Relaxed structures: VRuSi

Films of VRuSi with (110) faces were cut to different thicknesses. Each has the bulk's composition, and bare surfaces. Indices refer to the conventional cell of the ordered crystal (F-43m). The in-plane lattice was held at the bulk's, and all atoms relaxed.

The (110) surface of VRuSi (F-43m), 4.0 Å film, relaxed in PBEsol (VASP):
6
Lattice="5.6591 0 0 0 4.0016 0 0 0 15.0008" pbc="T T F"
Ru 2.846 2.001 6.423
Si 4.309 0 6.6
V 1.334 0 6.717
V 4.163 2.001 8.284
Si 1.48 2.001 8.401
Ru 0.016 0 8.578

The (110) surface of VRuSi (F-43m), 6.0 Å film, relaxed in PBEsol (VASP):
9
Lattice="5.6591 0 0 0 4.0016 0 0 0 17.0016" pbc="T T F"
Ru 2.84 2.001 6.504
V 1.432 0 6.589
Si 4.147 0 6.681
Ru 0.07 0 8.501
Si 1.495 2.001 8.501
V 4.233 2.001 8.501
Si 4.147 0 10.321
V 1.432 0 10.413
Ru 2.84 2.001 10.497

The (110) surface of VRuSi (F-43m), 8.0 Å film, relaxed in PBEsol (VASP):
12
Lattice="5.6591 0 0 0 4.0016 0 0 0 19.0024" pbc="T T F"
Ru 2.821 2.001 6.505
V 1.423 0 6.58
Si 4.088 0 6.736
Ru 0.063 0 8.471
Si 1.484 2.001 8.509
V 4.27 2.001 8.502
V 1.44 0 10.5
Si 4.313 0 10.494
Ru 2.893 2.001 10.532
Si 1.258 2.001 12.266
V 4.253 2.001 12.423
Ru 5.65 0 12.497

The (110) surface of VRuSi (F-43m), 10.0 Å film, relaxed in PBEsol (VASP):
15
Lattice="5.6591 0 0 0 4.0016 0 0 0 21.0032" pbc="T T F"
Ru 2.813 2.001 6.482
V 1.417 0 6.577
Si 4.065 0 6.749
Ru 0.051 0 8.461
Si 1.478 2.001 8.51
V 4.25 2.001 8.517
V 1.461 0 10.502
Si 4.293 0 10.502
Ru 2.882 2.001 10.502
Ru 0.051 0 12.542
Si 1.478 2.001 12.494
V 4.25 2.001 12.487
Si 4.065 0 14.254
V 1.417 0 14.426
Ru 2.813 2.001 14.521
